Relaxed structures: In5GaSe5S

One point defect at a time was put into In5GaSe5S: Se vacancy (site 2 of 5); Se vacancy (site 3 of 5); Se interstitial. The perfect cell has 36 atoms. Its lattice was held, and the atoms relaxed.

In5GaSe5S (P3m1), relaxed in PBE+D3(BJ) (GPAW):
{"group": "P3m1", "cell": {"a": 3.958, "c": 24.524}, "sites": [["Ga", "1a", 0, 0, 0.9989], ["In", "1a", 0, 0, 0.1057], ["In", "1b", "1/3", "2/3", 0.3337], ["In", "1b", "1/3", "2/3", 0.447], ["In", "1c", "2/3", "1/3", 0.6648], ["In", "1c", "2/3", "1/3", 0.7784], ["S", "1a", 0, 0, 0.6186], ["Se", "1a", 0, 0, 0.8323], ["Se", "1b", "1/3", "2/3", 0.1594], ["Se", "1b", "1/3", "2/3", 0.9538], ["Se", "1c", "2/3", "1/3", 0.2797], ["Se", "1c", "2/3", "1/3", 0.5007]]}

A neutral Se vacancy (site 2 of 5) in In5GaSe5S (P3m1), 36-atom cell, relaxed in PBE+D3(BJ) (GPAW):
35
Lattice="0 6.8558 0 -5.9373 -3.4279 0 0 0 24.5238" pbc="T T T"
Ga -4.054 0.535 0.254
Ga -1.563 3.077 0.254
In -5.921 -3.418 2.154
In -3.942 0.029 2.837
In -1.946 3.428 2.837
Se -4.051 -2.339 3.887
Se -1.825 1.067 3.94
Se -5.926 1.314 3.94
Se -1.993 -1.151 6.877
Se -3.963 2.281 6.872
Se -0.006 2.283 6.872
In -3.969 -2.292 8.198
In -1.986 1.137 8.192
In -0.008 4.567 8.192
In -3.977 -2.296 10.974
In -1.995 1.134 10.969
In -0.016 4.561 10.969
Se -1.995 -1.152 12.29
Se -3.975 2.273 12.292
Se -0.019 2.276 12.292
S -4.005 -0.02 15.17
S -0.028 -0.017 15.168
S -2.019 3.397 15.17
In -2.015 -1.163 16.274
In -3.998 2.261 16.308
In -0.041 2.263 16.308
In -2.025 -1.169 19.054
In -3.992 2.254 19.096
In -0.044 2.271 19.096
Se -3.986 -0.041 20.412
Se -0.049 -0.028 20.408
Se -2.028 3.424 20.412
Se -2.25 1.264 23.308
Se -0.03 4.275 23.308
Ga -5.459 -3.152 23.704

A neutral Se vacancy (site 3 of 5) in In5GaSe5S (P3m1), 36-atom cell, relaxed in PBE+D3(BJ) (GPAW):
{"group": "P31m", "cell": {"a": 6.856, "c": 24.524}, "sites": [["Ga", "3c", 0, 0.3224, 0.0031], ["In", "1a", 0, 0, 0.3318], ["In", "1a", 0, 0, 0.445], ["In", "2b", "1/3", "2/3", 0.3294], ["In", "2b", "1/3", "2/3", 0.4431], ["In", "3c", 0, 0.2832, 0.1111], ["In", "3c", 0, 0.667, 0.6651], ["In", "3c", 0, 0.6671, 0.7789], ["S", "3c", 0, 0.3335, 0.6186], ["Se", "1a", 0, 0, 0.9522], ["Se", "2b", "1/3", "2/3", 0.1575], ["Se", "2b", "1/3", "2/3", 0.9608], ["Se", "3c", 0, 0.3341, 0.8329], ["Se", "3c", 0, 0.6647, 0.4976], ["Se", "3c", 0, 0.67, 0.2759]]}

A neutral Se interstitial in In5GaSe5S (P3m1), 36-atom cell, relaxed in PBE+D3(BJ) (GPAW):
37
Lattice="0 6.8558 0 -5.9373 -3.4279 0 0 0 24.5238" pbc="T T T"
Ga -3.964 0.031 0.116
Ga 0 0.019 0.137
Ga -1.973 3.459 0.116
In -3.959 0.025 2.722
In 0 0.01 2.74
In -1.979 3.453 2.722
Se -3.956 -2.262 4.035
Se -1.981 1.166 4.035
Se 0 4.581 4.048
Se 0 2.25 6.836
Se -3.957 2.264 6.856
Se -1.98 5.692 6.856
In 0 4.529 8.15
In -1.975 1.124 8.167
In -3.963 4.552 8.167
In -2.014 1.085 10.931
In -3.923 4.513 10.931
In 0 4.545 10.911
Se -3.977 2.242 12.242
Se 0 2.231 12.221
Se -1.96 5.67 12.242
S -3.741 0.061 14.839
S -2.196 3.489 14.839
S 0 6.648 15.226
In 0 2.293 15.326
In -3.849 2.166 16.311
In -2.088 5.594 16.311
Se 0 3.345 17.672
In -3.836 2.127 19.108
In -2.101 5.555 19.108
In 0 2.252 19.963
Se 0 6.578 20.407
Se -3.76 0.021 20.76
Se -2.178 3.449 20.76
Se 0 4.599 23.536
Se -3.977 -2.258 23.56
Se -1.96 1.17 23.56
